Relaxed structures: InB5N6

Hydrostatic pressure was applied to InB5N6. The atoms and the lattice relaxed at each pressure.

InB5N6 (P-62m), unstable to distortion according to a learned potential, relaxed in r2SCAN+D3(BJ) (VASP):
{"group": "P-62m", "cell": {"a": 4.635, "c": 6.652}, "sites": [["B", "1b", 0, 0, 0.5], ["B", "2c", "1/3", "2/3", 0], ["B", "2d", "1/3", "2/3", 0.5], ["In", "1a", 0, 0, 0], ["N", "3f", 0, 0.5828, 0], ["N", "3g", 0, 0.3328, 0.5]]}

InB5N6 (P-62m), unstable to distortion according to a learned potential, relaxed in rev-vdW-DF2 (VASP):
{"group": "P-62m", "cell": {"a": 4.655, "c": 6.615}, "sites": [["B", "1b", 0, 0, 0.5], ["B", "2c", "1/3", "2/3", 0], ["B", "2d", "1/3", "2/3", 0.5], ["In", "1a", 0, 0, 0], ["N", "3f", 0, 0.583, 0], ["N", "3g", 0, 0.3329, 0.5]]}

InB5N6 (P-62m), at 2 GPa, relaxed in r2SCAN+D3(BJ) (VASP):
{"group": "P-62m", "cell": {"a": 4.625, "c": 6.359}, "sites": [["B", "1b", 0, 0, 0.5], ["B", "2c", "1/3", "2/3", 0], ["B", "2d", "1/3", "2/3", 0.5], ["In", "1a", 0, 0, 0], ["N", "3f", 0, 0.5827, 0], ["N", "3g", 0, 0.3327, 0.5]]}

InB5N6 (P-62m), at 2 GPa, relaxed in rev-vdW-DF2 (VASP):
{"group": "P-62m", "cell": {"a": 4.646, "c": 6.317}, "sites": [["B", "1b", 0, 0, 0.5], ["B", "2c", "1/3", "2/3", 0], ["B", "2d", "1/3", "2/3", 0.5], ["In", "1a", 0, 0, 0], ["N", "3f", 0, 0.5828, 0], ["N", "3g", 0, 0.3328, 0.5]]}

InB5N6 (P-62m), at 4 GPa, relaxed in r2SCAN+D3(BJ) (VASP):
{"group": "P-62m", "cell": {"a": 4.617, "c": 6.167}, "sites": [["B", "1b", 0, 0, 0.5], ["B", "2c", "1/3", "2/3", 0], ["B", "2d", "1/3", "2/3", 0.5], ["In", "1a", 0, 0, 0], ["N", "3f", 0, 0.5825, 0], ["N", "3g", 0, 0.3326, 0.5]]}

InB5N6 (P-62m), at 4 GPa, relaxed in rev-vdW-DF2 (VASP):
{"group": "P-62m", "cell": {"a": 4.637, "c": 6.121}, "sites": [["B", "1b", 0, 0, 0.5], ["B", "2c", "1/3", "2/3", 0], ["B", "2d", "1/3", "2/3", 0.5], ["In", "1a", 0, 0, 0], ["N", "3f", 0, 0.5827, 0], ["N", "3g", 0, 0.3327, 0.5]]}

InB5N6 (P-62m), at 6 GPa, relaxed in r2SCAN+D3(BJ) (VASP):
{"group": "P-62m", "cell": {"a": 4.609, "c": 6.024}, "sites": [["B", "1b", 0, 0, 0.5], ["B", "2c", "1/3", "2/3", 0], ["B", "2d", "1/3", "2/3", 0.5], ["In", "1a", 0, 0, 0], ["N", "3f", 0, 0.5824, 0], ["N", "3g", 0, 0.3325, 0.5]]}

InB5N6 (P-62m), at 6 GPa, relaxed in rev-vdW-DF2 (VASP):
{"group": "P-62m", "cell": {"a": 4.629, "c": 5.974}, "sites": [["B", "1b", 0, 0, 0.5], ["B", "2c", "1/3", "2/3", 0], ["B", "2d", "1/3", "2/3", 0.5], ["In", "1a", 0, 0, 0], ["N", "3f", 0, 0.5826, 0], ["N", "3g", 0, 0.3327, 0.5]]}
